Relaxed structures from a DFT study of Cd on Si's site in GeSi (F-43m)

They can include metastable forms and reference structures, such as a clean host or a free molecule. Learned potentials proposed many of the starting structures, and made any amorphous part.

A periodic cell (CdGe27Si26, charge -2), relaxed in r2SCAN:
54
Lattice="-8.3202 0 8.3202 0 8.3202 8.3202 -8.3202 8.3202 0" pbc="T T T"
Ge -5.543 2.78 2.775
Ge -0.038 2.798 2.816
Ge -8.323 5.566 2.778
Ge -11.078 8.314 2.778
Ge -5.515 8.284 2.804
Si -4.157 4.187 4.16
Si -6.898 6.946 4.16
Si -9.715 9.743 4.171
Ge -2.767 2.774 5.541
Ge -5.573 5.555 5.54
Ge -8.323 8.314 5.533
Ge -8.311 2.766 5.576
Ge -13.86 8.315 5.562
Si -6.889 4.161 6.938
Si -9.695 6.924 6.944
Si -4.148 6.939 6.917
Si -12.457 9.745 6.913
Si -6.934 9.713 6.924
Si -9.707 12.506 6.931
Ge -11.063 2.767 8.327
Ge -5.49 2.803 8.267
Ge -8.308 5.513 8.33
Ge -13.86 5.568 8.315
Ge -11.105 8.314 8.315
Ge -5.54 8.318 8.315
Ge -0.031 8.277 8.288
Ge -8.321 11.099 8.318
Ge -11.09 13.875 8.342
Si -9.699 4.162 9.75
Si -12.478 6.944 9.743
Si -6.93 6.933 9.707
Cd -15.245 9.718 9.695
Si -9.713 9.712 9.705
Si -4.149 9.712 9.71
Si -12.48 12.485 9.667
Si -6.932 12.501 9.706
Si -9.709 15.26 9.672
Ge -11.096 5.556 11.066
Ge -8.322 8.317 11.097
Ge -11.118 11.089 11.089
Ge -13.872 13.836 11.087
Si -9.718 6.938 12.491
Si -12.49 9.672 12.469
Si -6.928 9.711 12.489
Si -15.292 12.483 12.476
Si -9.697 12.466 12.477
Si -12.485 15.245 12.474
Ge -13.87 11.09 13.84
Ge -11.093 8.357 13.865
Ge -16.615 13.874 13.869
Ge -11.09 13.852 13.869
Si -9.693 9.67 15.265
Si -12.483 12.467 15.261
Si -15.287 15.262 15.251

A periodic cell (CdGe27Si26), relaxed in r2SCAN:
54
Lattice="-8.3202 0 8.3202 0 8.3202 8.3202 -8.3202 8.3202 0" pbc="T T T"
Ge -8.316 5.556 2.771
Ge -2.789 5.552 2.768
Ge -5.509 8.299 2.815
Si -9.673 9.679 4.133
Si -4.164 4.145 4.151
Si -6.896 6.92 4.153
Ge -2.772 2.771 5.544
Ge -5.547 5.551 5.529
Ge -8.293 8.309 5.538
Ge -8.319 13.872 5.559
Si -6.949 4.184 6.902
Si -9.714 6.947 6.924
Si -4.147 6.923 6.919
Si -6.923 9.704 6.933
Si -9.698 12.463 6.938
Si -12.506 9.681 6.961
Ge -5.483 2.943 8.255
Ge -13.866 5.557 8.321
Ge -8.325 5.565 8.312
Ge -11.102 8.312 8.343
Ge -5.537 8.308 8.313
Ge -0.035 8.296 8.275
Ge -8.312 11.081 8.327
Ge -11.076 13.872 8.317
Si -9.73 4.181 9.687
Si -12.486 6.923 9.739
Si -6.931 6.933 9.707
Cd -15.252 9.713 9.701
Si -9.706 9.704 9.714
Si -4.155 9.704 9.699
Si -12.448 12.504 9.728
Si -6.931 12.483 9.705
Si -9.7 15.237 9.672
Ge -5.533 5.569 11.103
Ge -8.325 8.308 11.1
Ge -2.758 8.312 11.07
Ge -11.098 11.077 11.107
Ge -5.551 11.081 11.084
Ge -8.377 2.942 11.161
Si -9.718 6.923 12.489
Si -12.477 9.665 12.482
Si -6.937 9.703 12.48
Si -15.228 12.505 12.512
Si -9.7 12.475 12.478
Si -12.466 15.27 12.492
Ge -11.093 8.342 13.864
Ge -5.568 8.312 13.878
Ge -13.85 11.077 13.862
Ge -8.329 11.076 13.874
Ge -11.091 13.86 13.867
Si -9.705 9.663 15.249
Si -12.479 12.475 15.259
Si -15.286 15.235 15.256
Ge -11.08 11.076 16.628

A periodic cell (CdGe27Si26, charge +2), relaxed in r2SCAN:
54
Lattice="-8.3202 0 8.3202 0 8.3202 8.3202 -8.3202 8.3202 0" pbc="T T T"
Ge -5.551 5.55 0.016
Ge -8.297 5.552 2.77
Ge -2.789 5.553 2.783
Ge -0.152 2.91 2.914
Ge -5.432 8.292 2.896
Si -4.173 4.14 4.146
Si -6.92 6.93 4.163
Si -9.725 9.627 4.187
Ge -2.771 2.799 5.545
Ge -5.538 5.545 5.538
Ge -2.779 8.292 5.541
Ge -0.013 5.543 5.552
Ge -8.298 8.3 5.572
Ge -5.531 11.072 5.581
Si -6.976 4.153 6.904
Si -9.705 6.915 6.934
Si -4.167 6.918 6.939
Si -12.454 9.63 6.912
Si -6.925 9.692 6.949
Si -9.685 12.453 6.953
Ge -5.409 2.914 8.158
Ge -0.146 8.27 8.153
Ge -8.319 5.543 8.325
Ge -2.761 5.548 8.304
Ge -11.07 8.303 8.34
Ge -5.548 8.299 8.328
Ge -8.303 11.074 8.335
Ge -2.804 11.08 8.31
Si -9.734 4.151 9.668
Si -12.482 6.934 9.71
Si -6.932 6.913 9.707
Cd -15.268 9.643 9.702
Si -9.691 9.694 9.712
Si -4.171 9.696 9.701
Si -6.93 12.476 9.707
Si -9.698 15.248 9.723
Si -12.457 12.455 9.751
Ge -5.55 5.538 11.088
Ge -8.314 8.3 11.088
Ge -2.797 8.306 11.078
Ge -11.059 11.072 11.109
Ge -5.554 11.078 11.082
Si -9.699 6.919 12.472
Si -12.444 9.71 12.515
Si -6.937 9.696 12.463
Si -15.208 12.457 12.504
Si -9.702 12.5 12.473
Si -12.48 15.23 12.476
Ge -5.557 8.307 13.836
Ge -8.329 11.08 13.829
Ge -11.092 13.864 13.866
Si -9.755 9.726 15.201
Si -15.236 15.241 15.247
Si -12.484 12.498 15.257

A periodic cell (CdGe27Si26, charge -1, atomic moments summing to 0.6 μB), relaxed in r2SCAN:
54
Lattice="-8.3202 0 8.3202 0 8.3202 8.3202 -8.3202 8.3202 0" pbc="T T T"
Ge -0.049 2.877 2.828
Ge -8.319 5.561 2.774
Ge -5.511 8.289 2.809
Si -4.16 4.165 4.156
Si -6.897 6.933 4.156
Si -9.695 9.709 4.152
Ge -5.558 5.554 5.534
Ge -8.307 8.311 5.536
Ge -11.092 11.088 5.543
Ge -8.319 2.76 5.566
Si -6.921 4.176 6.919
Si -9.705 6.936 6.932
Si -4.149 6.933 6.92
Si -12.485 9.709 6.939
Si -6.93 9.709 6.928
Si -9.704 12.483 6.934
Ge -11.071 2.76 8.317
Ge -5.488 2.879 8.264
Ge -8.317 5.541 8.32
Ge -13.863 5.561 8.318
Ge -11.102 8.312 8.329
Ge -5.54 8.315 8.315
Ge -0.032 8.284 8.28
Ge -8.316 11.091 8.322
Ge -11.083 13.874 8.328
Si -9.717 4.176 9.715
Si -12.481 6.933 9.74
Si -6.93 6.934 9.707
Cd -15.252 9.715 9.702
Si -9.71 9.709 9.708
Si -4.152 9.709 9.705
Si -12.462 12.497 9.7
Si -6.931 12.492 9.706
Si -9.704 15.248 9.671
Ge -11.102 5.554 11.079
Ge -8.322 8.315 11.097
Ge -11.108 11.082 11.098
Ge -5.548 11.09 11.09
Ge -13.861 13.864 11.096
Ge -11.078 16.632 11.082
Si -9.716 6.933 12.489
Si -12.483 9.668 12.475
Si -6.932 9.708 12.485
Si -15.258 12.497 12.495
Si -9.697 12.47 12.477
Si -12.473 15.258 12.483
Ge -11.093 8.348 13.865
Ge -13.86 11.082 13.85
Ge -16.629 13.871 13.874
Ge -11.09 13.853 13.867
Ge -13.875 16.631 13.879
Si -9.699 9.666 15.258
Si -12.481 12.47 15.26
Si -15.286 15.247 15.252

A periodic cell (CdGe27Si26, charge +1, atomic moments summing to 0.5 μB), relaxed in r2SCAN:
54
Lattice="-8.3202 0 8.3202 0 8.3202 8.3202 -8.3202 8.3202 0" pbc="T T T"
Ge -5.548 5.555 0.007
Ge -8.305 5.554 2.768
Ge -2.789 5.558 2.77
Ge -5.481 8.301 2.84
Ge -0.108 2.927 2.87
Si -4.166 4.147 4.146
Si -6.908 6.929 4.153
Si -9.698 9.656 4.157
Ge -2.771 2.787 5.541
Ge -5.542 5.554 5.528
Ge -0.004 5.55 5.552
Ge -8.295 8.308 5.551
Ge -5.53 11.076 5.554
Si -6.962 4.176 6.899
Si -9.71 6.935 6.925
Si -4.156 6.924 6.927
Si -12.478 9.657 6.932
Si -6.924 9.702 6.936
Si -9.69 12.46 6.942
Ge -5.447 2.928 8.198
Ge -0.096 8.282 8.21
Ge -8.321 5.561 8.314
Ge -2.759 5.551 8.308
Ge -11.084 8.311 8.338
Ge -5.542 8.309 8.317
Ge -8.306 11.08 8.329
Ge -2.783 11.083 8.305
Si -9.732 4.174 9.672
Si -12.484 6.933 9.72
Si -6.93 6.927 9.703
Cd -15.261 9.689 9.69
Si -9.698 9.702 9.71
Si -4.162 9.703 9.697
Si -12.455 12.48 9.735
Si -6.929 12.479 9.704
Si -9.701 15.242 9.699
Ge -5.542 5.557 11.092
Ge -8.318 8.309 11.091
Ge -2.778 8.312 11.073
Ge -11.08 11.076 11.104
Ge -5.55 11.083 11.082
Si -9.707 6.923 12.476
Si -12.465 9.684 12.49
Si -6.936 9.702 12.469
Si -15.22 12.481 12.501
Si -9.701 12.487 12.472
Si -12.473 15.252 12.481
Ge -8.327 11.082 13.849
Ge -11.096 8.319 13.857
Ge -5.562 8.311 13.854
Ge -11.091 13.863 13.864
Si -9.732 9.699 15.219
Si -15.259 15.239 15.249
Si -12.483 12.488 15.253

A periodic cell (CdGe64Si63), relaxed in r2SCAN:
128
Lattice="-11.0936 0 11.0936 0 11.0936 11.0936 -11.0936 11.0936 0" pbc="T T T"
Ge -11.085 8.336 2.769
Ge -5.537 8.304 2.772
Ge -8.252 11.047 2.849
Si -12.438 12.462 4.125
Si -4.157 4.153 4.154
Si -6.935 6.926 4.158
Si -9.665 9.68 4.173
Ge -2.757 2.775 5.532
Ge -5.549 5.542 5.543
Ge -11.093 5.55 5.549
Ge -13.864 8.326 5.545
Ge -2.776 8.326 5.55
Ge -11.065 11.087 5.537
Ge 0 5.567 5.569
Ge -8.321 8.302 5.559
Ge -16.636 11.098 5.55
Si -6.94 4.154 6.935
Si -9.705 6.935 6.934
Si -4.16 6.922 6.933
Si -12.475 9.716 6.926
Si -6.931 9.704 6.928
Si -15.251 12.475 6.936
Si -9.698 12.481 6.933
Si -12.473 15.243 6.934
Ge -5.563 2.775 8.335
Ge -13.866 5.55 8.321
Ge -8.321 5.569 8.301
Ge -16.642 8.326 8.323
Ge -11.092 8.328 8.312
Ge -5.543 8.326 8.318
Ge -13.867 11.095 8.322
Ge -8.315 11.092 8.321
Ge -11.086 13.861 8.323
Ge -13.866 16.632 8.322
Ge -11.092 19.393 8.31
Si -9.721 4.196 9.678
Si -6.928 6.93 9.703
Si -12.486 6.952 9.7
Si -15.263 9.717 9.713
Si -9.705 9.707 9.705
Si -4.152 9.703 9.705
Si -18.065 12.463 9.747
Si -12.481 12.482 9.708
Si -6.927 12.482 9.703
Si -15.255 15.243 9.714
Si -9.703 15.253 9.706
Si -12.479 18.014 9.708
Ge -8.261 2.944 11.03
Ge -0.064 11.042 11.022
Ge -16.638 5.55 11.094
Ge -11.099 5.575 11.087
Ge -5.527 5.566 11.094
Ge -19.419 8.336 11.101
Ge -13.875 8.328 11.095
Ge -8.314 8.323 11.09
Ge -16.654 11.088 11.123
Ge -11.093 11.094 11.094
Ge -5.543 11.092 11.09
Ge -13.866 13.861 11.101
Ge -8.316 13.865 11.094
Ge -11.088 16.634 11.099
Ge -13.874 19.395 11.095
Si -12.488 20.773 12.443
Si -12.502 4.191 12.467
Si -15.252 6.935 12.481
Si -9.706 6.943 12.481
Si -18.019 9.684 12.521
Si -12.482 9.708 12.482
Si -6.929 9.708 12.48
Cd -20.799 12.453 12.481
Si -15.256 12.481 12.489
Si -9.705 12.479 12.482
Si -4.156 12.48 12.473
Si -18.002 15.288 12.497
Si -12.482 15.252 12.484
Si -6.928 15.252 12.48
Si -15.255 18.028 12.48
Si -9.705 18.028 12.482
Ge -2.755 11.09 13.84
Ge -11.15 2.944 13.935
Ge -13.884 5.567 13.866
Ge -8.311 5.578 13.877
Ge -11.098 8.323 13.873
Ge -13.868 11.092 13.872
Ge -8.318 11.093 13.87
Ge -16.647 13.859 13.878
Ge -11.093 13.865 13.87
Ge -5.544 13.86 13.864
Ge -13.867 16.646 13.868
Ge -8.323 16.633 13.864
Ge -16.627 19.424 13.869
Si -12.474 18.033 15.25
Si -12.484 6.93 15.259
Si -15.26 9.704 15.256
Si -9.707 9.707 15.258
Si -18.006 12.45 15.278
Si -12.485 12.482 15.26
Si -6.931 12.482 15.255
Si -20.784 15.291 15.285
Si -15.254 15.254 15.253
Si -9.707 15.252 15.258
Si -18.016 18.048 15.264
Si -15.241 20.813 15.251
Ge -11.098 11.091 16.643
Ge -19.402 13.86 16.638
Ge -13.872 13.869 16.648
Ge -8.323 13.86 16.642
Ge -16.638 16.644 16.642
Ge -16.625 11.104 16.656
Ge -19.412 19.423 16.652
Si -12.482 9.703 18.035
Si -15.254 12.469 18.027
Si -9.714 12.48 18.03
Si -18.027 15.255 18.029
Si -12.478 15.253 18.03
Si -20.8 18.028 18.026
Si -15.253 18.032 18.028
Si -18.03 20.812 18.038
Ge -13.883 11.104 19.397
Ge -8.347 11.089 19.429
Ge -16.632 13.869 19.41
Ge -11.103 13.857 19.42
Ge -19.412 16.646 19.415
Si -12.499 12.444 20.779
Si -15.249 15.252 20.804
Si -18.031 18.033 20.807
Si -20.839 20.77 20.788
Ge -13.857 13.856 22.178

A periodic cell (CdGe64Si63, charge -1, atomic moments summing to 0.6 μB), relaxed in r2SCAN:
128
Lattice="-11.0936 0 11.0936 0 11.0936 11.0936 -11.0936 11.0936 0" pbc="T T T"
Ge -0.058 2.896 2.84
Ge -11.088 8.335 2.771
Ge -5.535 8.304 2.769
Ge -8.256 11.034 2.84
Ge -13.847 11.088 2.758
Si -12.465 12.485 4.149
Si -4.16 4.158 4.157
Si -6.936 6.931 4.157
Si -9.669 9.686 4.174
Ge -5.551 5.544 5.543
Ge -13.866 8.32 5.545
Ge -11.078 11.087 5.533
Ge -13.863 13.863 5.544
Ge -11.094 5.548 5.553
Ge -8.325 8.304 5.558
Ge -16.636 11.092 5.55
Ge -11.09 16.655 5.564
Si -6.937 4.158 6.933
Si -9.699 6.934 6.934
Si -4.161 6.931 6.933
Si -12.476 9.712 6.927
Si -6.934 9.707 6.93
Si -15.253 12.482 6.934
Si -9.703 12.48 6.926
Si -12.477 15.25 6.934
Ge -11.095 2.761 8.337
Ge -13.865 5.543 8.322
Ge -8.326 5.561 8.304
Ge -16.642 8.319 8.322
Ge -11.093 8.318 8.314
Ge -5.547 8.324 8.321
Ge -13.869 11.092 8.318
Ge -8.321 11.093 8.319
Ge -16.643 13.864 8.324
Ge -11.089 13.86 8.319
Ge -13.865 16.636 8.322
Ge -11.089 19.394 8.309
Si -9.699 4.185 9.686
Si -12.479 6.938 9.708
Si -6.933 6.932 9.705
Si -15.26 9.713 9.712
Si -9.708 9.705 9.705
Si -4.155 9.707 9.707
Si -18.039 12.484 9.721
Si -12.482 12.48 9.705
Si -6.928 12.481 9.703
Si -15.253 15.25 9.711
Si -9.706 15.254 9.704
Si -12.478 18.021 9.709
Ge -8.256 2.896 11.031
Ge -0.061 11.031 11.029
Ge -13.848 2.761 11.092
Ge -16.635 5.548 11.093
Ge -11.094 5.549 11.093
Ge -19.416 8.335 11.099
Ge -13.873 8.318 11.094
Ge -8.32 8.32 11.094
Ge -16.655 11.087 11.109
Ge -11.094 11.092 11.094
Ge -5.544 11.093 11.095
Ge -13.868 13.86 11.098
Ge -8.318 13.865 11.093
Ge -11.089 16.636 11.099
Ge -16.624 16.654 11.097
Ge -13.877 19.395 11.098
Si -12.491 20.777 12.444
Si -12.499 4.184 12.488
Si -15.252 6.934 12.487
Si -9.706 6.933 12.481
Si -18.014 9.687 12.518
Si -12.483 9.705 12.48
Si -6.93 9.705 12.481
Cd -20.8 12.463 12.481
Si -15.261 12.48 12.484
Si -9.706 12.481 12.481
Si -4.151 12.479 12.478
Si -18.004 15.28 12.475
Si -12.484 15.254 12.482
Si -6.929 15.254 12.48
Si -15.255 18.027 12.476
Si -9.706 18.034 12.481
Ge -13.883 5.56 13.862
Ge -11.093 8.32 13.867
Ge -13.868 11.093 13.866
Ge -8.319 11.092 13.869
Ge -16.655 13.856 13.872
Ge -11.095 13.865 13.87
Ge -5.545 13.859 13.863
Ge -19.41 16.644 13.871
Ge -13.87 16.642 13.87
Ge -8.324 16.635 13.863
Ge -16.632 19.413 13.869
Si -12.474 18.031 15.249
Si -15.245 20.808 15.249
Si -12.482 6.932 15.254
Si -15.257 9.707 15.254
Si -9.706 9.705 15.257
Si -18.012 12.444 15.27
Si -12.485 12.481 15.259
Si -6.931 12.48 15.256
Si -15.258 15.247 15.25
Si -20.806 15.282 15.279
Si -9.708 15.254 15.258
Si -18.024 18.033 15.256
Ge -13.866 8.323 16.64
Ge -11.092 11.093 16.643
Ge -19.409 13.857 16.627
Ge -13.872 13.865 16.649
Ge -8.324 13.86 16.642
Ge -16.64 16.638 16.641
Ge -19.412 19.413 16.649
Ge -16.628 11.1 16.653
Si -12.48 9.707 18.032
Si -15.254 12.465 18.027
Si -9.709 12.479 18.036
Si -18.03 15.248 18.023
Si -12.474 15.246 18.035
Si -20.806 18.027 18.026
Si -15.252 18.026 18.028
Si -18.031 20.808 18.035
Ge -13.88 11.101 19.401
Ge -16.631 13.866 19.409
Ge -19.412 16.642 19.41
Ge -19.429 22.18 19.433
Si -12.493 12.441 20.787
Si -15.245 15.246 20.807
Si -18.032 18.031 20.807
Si -20.837 20.775 20.788

A periodic cell (CdGe64Si63, charge +1, atomic moments summing to 0.5 μB), relaxed in r2SCAN:
128
Lattice="-11.0936 0 11.0936 0 11.0936 11.0936 -11.0936 11.0936 0" pbc="T T T"
Ge -5.551 5.553 0.001
Ge -8.325 8.338 0.012
Ge -2.794 5.567 2.776
Ge -11.08 8.337 2.77
Ge -5.536 8.31 2.776
Ge -0.107 2.914 2.867
Ge -8.228 11.057 2.871
Si -4.163 4.153 4.153
Si -6.936 6.932 4.158
Si -9.675 9.692 4.175
Si -12.476 12.453 4.159
Ge -5.548 0.002 5.545
Ge -5.55 5.548 5.543
Ge -11.092 5.553 5.543
Ge -13.865 8.325 5.545
Ge -2.776 8.322 5.547
Ge -11.073 11.088 5.549
Ge -2.776 2.786 5.551
Ge -0.003 5.561 5.564
Ge -8.318 8.309 5.561
Ge -8.308 13.859 5.558
Si -6.939 4.153 6.93
Si -9.711 6.935 6.931
Si -4.159 6.923 6.934
Si -12.478 9.708 6.932
Si -6.93 9.705 6.93
Si -15.251 12.461 6.935
Si -9.701 12.479 6.94
Si -12.472 15.244 6.939
Ge -5.543 2.786 8.317
Ge -13.868 5.55 8.319
Ge -8.318 5.568 8.297
Ge -16.642 8.325 8.322
Ge -11.091 8.324 8.317
Ge -5.546 8.322 8.318
Ge -0.003 8.31 8.309
Ge -13.862 11.094 8.326
Ge -8.315 11.089 8.323
Ge -11.087 13.864 8.328
Ge -13.864 16.639 8.323
Ge -8.321 16.646 8.326
Si -9.727 4.183 9.676
Si -12.486 6.945 9.701
Si -6.933 6.925 9.706
Si -15.256 9.708 9.709
Si -9.705 9.705 9.707
Si -4.157 9.705 9.704
Si -18.029 12.454 9.71
Si -12.477 12.481 9.711
Si -6.932 12.48 9.705
Si -15.248 15.243 9.715
Si -9.704 15.254 9.71
Si -12.477 18.022 9.71
Ge -8.231 2.915 10.981
Ge -0.112 11.05 10.975
Ge -11.097 5.569 11.089
Ge -5.531 5.56 11.089
Ge -13.871 8.325 11.096
Ge -8.316 8.321 11.09
Ge -2.781 8.312 11.09
Ge -16.639 11.09 11.114
Ge -11.092 11.092 11.095
Ge -5.549 11.089 11.089
Ge -13.86 13.863 11.101
Ge -8.319 13.866 11.095
Ge -2.787 13.863 11.083
Ge -11.091 16.639 11.097
Si -12.506 4.18 12.458
Si -15.256 6.935 12.475
Si -9.707 6.939 12.48
Si -18.016 9.695 12.51
Si -12.48 9.705 12.482
Si -6.933 9.705 12.48
Cd -20.8 12.444 12.479
Si -15.247 12.479 12.486
Si -9.706 12.479 12.481
Si -4.168 12.48 12.474
Si -18.011 15.261 12.501
Si -12.477 15.254 12.483
Si -6.934 15.255 12.479
Si -15.252 18.026 12.488
Si -9.707 18.027 12.48
Si -12.487 20.791 12.468
Ge -8.318 5.564 13.869
Ge -11.097 8.321 13.871
Ge -5.543 8.324 13.866
Ge -13.864 11.089 13.872
Ge -8.32 11.092 13.867
Ge -2.779 11.093 13.852
Ge -16.631 13.858 13.879
Ge -11.092 13.866 13.868
Ge -5.552 13.865 13.863
Ge -13.861 16.645 13.867
Ge -8.321 16.64 13.866
Si -12.475 18.036 15.249
Si -12.481 6.925 15.254
Si -15.258 9.705 15.256
Si -9.707 9.704 15.253
Si -17.989 12.464 15.292
Si -12.482 12.48 15.255
Si -6.935 12.48 15.252
Si -20.781 15.264 15.274
Si -15.249 15.259 15.255
Si -9.709 15.255 15.253
Si -18.022 18.035 15.258
Si -15.253 20.8 15.253
Ge -8.321 8.323 16.643
Ge -11.098 11.089 16.637
Ge -13.869 13.868 16.642
Ge -8.324 13.865 16.634
Ge -16.639 16.644 16.641
Ge -16.617 11.099 16.664
Si -12.483 9.705 18.03
Si -15.257 12.48 18.024
Si -9.713 12.48 18.017
Si -18.025 15.26 18.032
Si -12.484 15.26 18.019
Si -20.794 18.026 18.028
Si -15.254 18.03 18.027
Si -18.027 20.8 18.027
Ge -13.897 11.098 19.383
Ge -8.334 11.093 19.406
Ge -16.639 13.868 19.412
Ge -11.104 13.863 19.397
Si -12.525 12.475 20.754
Si -15.26 15.26 20.797
Si -18.032 18.036 20.806
Si -20.815 20.789 20.788

A periodic cell (CdGe64Si63, charge -2), relaxed in r2SCAN:
128
Lattice="-11.0936 0 11.0936 0 11.0936 11.0936 -11.0936 11.0936 0" pbc="T T T"
Ge -5.541 2.773 2.775
Ge -0.054 2.827 2.83
Ge -8.32 5.551 2.775
Ge -11.09 8.342 2.772
Ge -8.266 11.038 2.831
Ge -13.844 11.095 2.772
Si -4.153 4.161 4.165
Si -6.932 6.941 4.163
Si -9.67 9.696 4.171
Si -12.487 12.515 4.169
Ge -5.55 5.546 5.543
Ge -13.866 8.32 5.546
Ge -11.09 11.096 5.525
Ge -8.32 2.772 5.554
Ge -11.098 5.548 5.552
Ge -8.334 8.307 5.561
Ge -16.635 11.09 5.555
Ge -13.876 13.852 5.557
Si -6.928 4.162 6.94
Si -9.7 6.93 6.934
Si -4.16 6.933 6.933
Si -12.472 9.713 6.928
Si -6.933 9.703 6.929
Si -15.253 12.491 6.934
Si -9.707 12.479 6.921
Si -12.486 15.254 6.929
Ge -11.088 2.767 8.349
Ge -13.864 5.543 8.325
Ge -8.329 5.56 8.308
Ge -16.642 8.32 8.323
Ge -11.097 8.312 8.317
Ge -5.548 8.324 8.323
Ge -19.417 11.097 8.347
Ge -13.873 11.09 8.315
Ge -8.323 11.093 8.316
Ge -16.632 13.852 8.312
Ge -11.094 13.866 8.315
Ge -13.863 16.641 8.324
Si -9.665 4.17 9.696
Si -12.47 6.921 9.719
Si -6.93 6.929 9.704
Si -15.261 9.713 9.716
Si -9.707 9.7 9.705
Si -4.156 9.704 9.708
Si -18.019 12.516 9.702
Si -12.485 12.481 9.702
Si -6.93 12.478 9.704
Si -15.259 15.255 9.702
Si -9.709 15.257 9.703
Si -12.481 18.034 9.706
Ge -8.265 2.829 11.04
Ge -0.058 11.038 11.039
Ge -13.84 2.767 11.1
Ge -16.635 5.549 11.09
Ge -11.088 5.517 11.1
Ge -19.417 8.344 11.099
Ge -13.872 8.312 11.092
Ge -8.322 8.312 11.096
Ge -16.664 11.095 11.099
Ge -11.097 11.092 11.091
Ge -5.543 11.094 11.098
Ge -13.874 13.866 11.094
Ge -8.319 13.869 11.092
Ge -11.092 16.647 11.096
Ge -16.628 16.651 11.102
Ge -13.878 19.403 11.109
Si -18.015 15.262 12.441
Si -12.488 20.79 12.446
Si -12.49 4.168 12.522
Si -15.254 6.93 12.489
Si -9.706 6.917 12.482
Si -18.018 9.697 12.519
Si -12.483 9.7 12.48
Si -6.93 9.7 12.482
Cd -20.801 12.481 12.48
Si -15.266 12.479 12.48
Si -9.707 12.48 12.48
Si -4.147 12.479 12.483
Si -12.484 15.256 12.479
Si -6.93 15.256 12.482
Si -15.253 18.024 12.471
Si -9.706 18.038 12.482
Ge -13.879 5.558 13.858
Ge -16.628 8.308 13.854
Ge -11.092 8.313 13.867
Ge -13.871 11.093 13.865
Ge -8.318 11.092 13.87
Ge -16.666 13.86 13.863
Ge -11.096 13.869 13.869
Ge -19.417 16.611 13.864
Ge -13.873 16.643 13.871
Ge -16.635 19.405 13.872
Si -15.263 15.243 15.245
Si -18.037 18.016 15.246
Si -12.473 18.032 15.247
Si -15.247 20.806 15.247
Si -12.484 6.928 15.257
Si -15.258 9.703 15.255
Si -9.705 9.7 15.258
Si -18.015 12.438 15.266
Si -12.483 12.478 15.257
Si -6.929 12.48 15.259
Si -20.839 15.261 15.265
Si -9.705 15.255 15.258
Ge -13.865 8.324 16.64
Ge -11.09 11.094 16.645
Ge -19.418 13.861 16.615
Ge -13.87 13.87 16.645
Ge -16.643 16.637 16.64
Ge -19.411 19.405 16.649
Ge -16.627 11.1 16.655
Ge -22.18 16.649 16.652
Si -12.479 9.704 18.033
Si -15.254 12.474 18.027
Si -9.705 12.479 18.041
Si -18.036 15.243 18.019
Si -12.471 15.242 18.039
Si -20.811 18.024 18.027
Si -15.253 18.024 18.029
Si -18.035 20.807 18.036
Ge -13.882 11.101 19.4
Ge -16.636 13.87 19.411
Ge -19.411 16.645 19.409
Ge -22.172 19.403 19.404
Si -12.493 12.438 20.788
Si -15.243 15.242 20.811
Si -18.035 18.033 20.81
Si -20.837 20.792 20.795
